Relaxed structures: TiSn3S8

Biaxial strain was applied to TiSn3S8 in the (001) plane. Positive strain is tensile. Indices refer to the conventional cell of the ordered crystal (Pm). On the hexagonal axes of the simpler crystal in which Ti and Sn aren't told apart, (001) is of the type {0001}. The atoms and the rest of the lattice relaxed, so that the only stress is the imposed one.

TiSn3S8 (Pm), -0.8% biaxial strain in the (001) plane, relaxed in PBE+D3(BJ) (VASP):
{"group": "Pm", "cell": {"a": 6.25, "b": 3.565, "c": 11.559, "beta": 90.54}, "sites": [["S", "1a", 0.1598, 0, 0.7503], ["S", "1a", 0.5007, 0, 0.5062], ["S", "1a", 0.5181, 0, 0.9993], ["S", "1a", 0.8309, 0, 0.2461], ["S", "1b", 0.0011, 0.5, 0.5063], ["S", "1b", 0.3305, 0.5, 0.2453], ["S", "1b", 0.6801, 0.5, 0.7523], ["S", "1b", 0.9801, 0.5, 0.9948], ["Sn", "1a", 0.1661, 0, 0.3757], ["Sn", "1b", 0.3299, 0.5, 0.8808], ["Sn", "1b", 0.6656, 0.5, 0.3759], ["Ti", "1a", 0.8372, 0, 0.867]]}

TiSn3S8 (Pm), +0.8% biaxial strain in the (001) plane, relaxed in PBE+D3(BJ) (VASP):
{"group": "Pm", "cell": {"a": 6.351, "b": 3.622, "c": 11.401, "beta": 90.54}, "sites": [["S", "1a", 0.1583, 0, 0.7508], ["S", "1a", 0.5005, 0, 0.5062], ["S", "1a", 0.5185, 0, 0.9989], ["S", "1a", 0.8306, 0, 0.246], ["S", "1b", 0.001, 0.5, 0.5061], ["S", "1b", 0.3302, 0.5, 0.2452], ["S", "1b", 0.6806, 0.5, 0.7533], ["S", "1b", 0.9813, 0.5, 0.9944], ["Sn", "1a", 0.1658, 0, 0.3755], ["Sn", "1b", 0.3303, 0.5, 0.8806], ["Sn", "1b", 0.6654, 0.5, 0.3758], ["Ti", "1a", 0.8375, 0, 0.8672]]}

TiSn3S8 (Pm), +1.6% biaxial strain in the (001) plane, relaxed in PBE+D3(BJ) (VASP):
{"group": "Pm", "cell": {"a": 6.402, "b": 3.651, "c": 11.317, "beta": 90.55}, "sites": [["S", "1a", 0.1572, 0, 0.7509], ["S", "1a", 0.5006, 0, 0.5062], ["S", "1a", 0.5186, 0, 0.9987], ["S", "1a", 0.8305, 0, 0.2459], ["S", "1b", 0.0011, 0.5, 0.5061], ["S", "1b", 0.3301, 0.5, 0.245], ["S", "1b", 0.6808, 0.5, 0.7538], ["S", "1b", 0.9821, 0.5, 0.9943], ["Sn", "1a", 0.1658, 0, 0.3754], ["Sn", "1b", 0.3305, 0.5, 0.8803], ["Sn", "1b", 0.6654, 0.5, 0.3757], ["Ti", "1a", 0.8374, 0, 0.8676]]}

TiSn3S8 (Pm), +1.6% biaxial strain in the (001) plane, other dimensions held, relaxed in PBE+D3(BJ) (VASP):
{"group": "Pm", "cell": {"a": 6.402, "b": 3.651, "c": 11.478, "beta": 90.56}, "sites": [["S", "1a", 0.1583, 0, 0.7525], ["S", "1a", 0.501, 0, 0.5046], ["S", "1a", 0.5184, 0, 0.9972], ["S", "1a", 0.8306, 0, 0.2474], ["S", "1b", 0.0015, 0.5, 0.5045], ["S", "1b", 0.3304, 0.5, 0.2467], ["S", "1b", 0.6806, 0.5, 0.7551], ["S", "1b", 0.981, 0.5, 0.9928], ["Sn", "1a", 0.166, 0, 0.3754], ["Sn", "1b", 0.3293, 0.5, 0.8813], ["Sn", "1b", 0.6657, 0.5, 0.3758], ["Ti", "1a", 0.8373, 0, 0.8667]]}
